Relaxed structures: ZrV2

In ZrV2, one Zr atom in 8 was replaced by Sc, Ta or W. All runs used one cell of 24 atoms, in which the atoms and the lattice relaxed.

Sc substituting for Zr in ZrV2 (Fd-3m), 1 in 8, relaxed in r2SCAN (VASP):
{"group": "P-43m", "cell": {"a": 7.363}, "sites": [["Sc", "1a", 0, 0, 0], ["V", "4e", 0.3758, 0.3758, 0.6242], ["V", "12i", 0.1305, 0.1305, 0.6119], ["Zr", "3c", 0, 0.5, 0.5], ["Zr", "4e", 0.247, 0.247, 0.247]]}

Ta substituting for Zr in ZrV2 (Fd-3m), 1 in 8, relaxed in r2SCAN (VASP):
{"group": "P-43m", "cell": {"a": 7.311}, "sites": [["Ta", "1a", 0, 0, 0], ["V", "4e", 0.3742, 0.3742, 0.6258], ["V", "12i", 0.1204, 0.1204, 0.6329], ["Zr", "3c", 0, 0.5, 0.5], ["Zr", "4e", 0.2493, 0.2493, 0.2493]]}

Ta substituting for Zr in ZrV2 (Fd-3m), 1 in 8, relaxed in PBEsol (VASP):
{"group": "P-43m", "cell": {"a": 7.232}, "sites": [["Ta", "1a", 0, 0, 0], ["V", "4e", 0.3746, 0.3746, 0.6254], ["V", "12i", 0.1216, 0.1216, 0.6312], ["Zr", "3c", 0, 0.5, 0.5], ["Zr", "4e", 0.2489, 0.2489, 0.2489]]}

W substituting for Zr in ZrV2 (Fd-3m), 1 in 8, relaxed in r2SCAN (VASP):
{"group": "P-43m", "cell": {"a": 7.292}, "sites": [["V", "4e", 0.374, 0.374, 0.626], ["V", "12i", 0.1195, 0.1195, 0.6345], ["W", "1a", 0, 0, 0], ["Zr", "3c", 0, 0.5, 0.5], ["Zr", "4e", 0.2485, 0.2485, 0.2485]]}

W substituting for Zr in ZrV2 (Fd-3m), 1 in 8, relaxed in PBEsol (VASP):
{"group": "P-43m", "cell": {"a": 7.216}, "sites": [["V", "4e", 0.3745, 0.3745, 0.6255], ["V", "12i", 0.1205, 0.1205, 0.6332], ["W", "1a", 0, 0, 0], ["Zr", "3c", 0, 0.5, 0.5], ["Zr", "4e", 0.2482, 0.2482, 0.2482]]}
